Relaxed structures: K2MgCl4

Films of K2MgCl4 with (100) faces were cut to different thicknesses. Each has the bulk's composition, and bare surfaces. Indices refer to the conventional cell of the ordered crystal (I4/mmm). The in-plane lattice was held at the bulk's, and all atoms relaxed.

K2MgCl4 (I4/mmm), relaxed in PBEsol (VASP):
{"group": "I4/mmm", "cell": {"a": 4.917, "c": 15.46}, "sites": [["Cl", "4c", 0, 0.5, 0], ["Cl", "4e", 0, 0, 0.1604], ["K", "4e", 0, 0, 0.3585], ["Mg", "2a", 0, 0, 0]]}

The (100) surface of K2MgCl4 (I4/mmm), 4.9 Å film, relaxed in PBEsol (VASP):
14
Lattice="15.4597 0 0 0 4.9173 0 0 0 15.4586" pbc="T T F"
Cl 0 0 6.091
Cl 7.73 0 6.494
K 2.23 2.459 6.79
Cl 5.308 2.459 6.759
Cl 10.152 2.459 6.759
K 13.23 2.459 6.79
Mg 7.73 2.459 6.972
Mg 0 0 8.487
Cl 2.422 0 8.699
K 5.5 0 8.668
K 9.96 0 8.668
Cl 13.038 0 8.699
Cl 0 2.459 8.965
Cl 7.73 2.459 9.368

The (100) surface of K2MgCl4 (I4/mmm), 7.4 Å film, relaxed in PBEsol (VASP):
21
Lattice="15.4597 0 0 0 4.9173 0 0 0 17.9171" pbc="T T F"
Cl 7.73 0 6.235
Cl 0 0 6.466
Cl 5.286 2.459 6.599
Mg 7.73 2.459 6.552
Cl 10.174 2.459 6.599
K 2.276 2.459 6.802
K 13.184 2.459 6.802
Mg 0 0 8.959
Cl 2.508 0 8.959
K 5.64 0 8.959
K 9.82 0 8.959
Cl 12.951 0 8.959
Cl 0 2.459 8.959
Cl 7.73 2.459 8.959
K 2.276 2.459 11.115
K 13.184 2.459 11.115
Cl 5.286 2.459 11.318
Cl 10.174 2.459 11.318
Mg 7.73 2.459 11.366
Cl 0 0 11.451
Cl 7.73 0 11.682

The (100) surface of K2MgCl4 (I4/mmm), 9.8 Å film, relaxed in PBEsol (VASP):
28
Lattice="15.4597 0 0 0 4.9173 0 0 0 20.3757" pbc="T T F"
Cl 0 0 6.294
Cl 7.73 0 6.333
Cl 5.306 2.459 6.659
Mg 7.73 2.459 6.694
Cl 10.153 2.459 6.659
K 2.257 2.459 6.81
K 13.203 2.459 6.81
Mg 0 0 8.734
Cl 2.496 0 8.82
K 5.585 0 8.786
K 9.875 0 8.786
Cl 12.964 0 8.82
Cl 0 2.459 8.945
Cl 7.73 2.459 9.116
Cl 0 0 11.26
Cl 7.73 0 11.431
K 2.145 2.459 11.59
Cl 5.234 2.459 11.556
Mg 7.73 2.459 11.641
Cl 10.226 2.459 11.556
K 13.315 2.459 11.59
K 5.473 0 13.566
K 9.987 0 13.566
Mg 0 0 13.682
Cl 2.424 0 13.716
Cl 13.036 0 13.716
Cl 0 2.459 14.043
Cl 7.73 2.459 14.081

The (100) surface of K2MgCl4 (I4/mmm), 12.3 Å film, relaxed in PBEsol (VASP):
35
Lattice="15.4597 0 0 0 4.9173 0 0 0 22.8342" pbc="T T F"
Cl 7.73 0 6.235
Cl 0 0 6.419
Cl 5.291 2.459 6.598
Mg 7.73 2.459 6.57
Cl 10.168 2.459 6.598
K 2.265 2.459 6.865
K 13.194 2.459 6.865
K 5.603 0 8.831
K 9.857 0 8.831
Mg 0 0 8.872
Cl 2.49 0 8.942
Cl 12.97 0 8.942
Cl 0 2.459 9.021
Cl 7.73 2.459 8.98
Cl 0 0 11.417
Cl 7.73 0 11.417
K 2.208 2.459 11.417
Cl 5.242 2.459 11.417
Mg 7.73 2.459 11.417
Cl 10.218 2.459 11.417
K 13.251 2.459 11.417
Cl 0 2.459 13.813
Cl 2.49 0 13.892
Cl 12.97 0 13.892
Cl 7.73 2.459 13.854
Mg 0 0 13.962
K 5.603 0 14.003
K 9.857 0 14.003
K 2.265 2.459 15.97
K 13.194 2.459 15.97
Cl 5.291 2.459 16.236
Cl 10.168 2.459 16.236
Mg 7.73 2.459 16.264
Cl 0 0 16.415
Cl 7.73 0 16.6
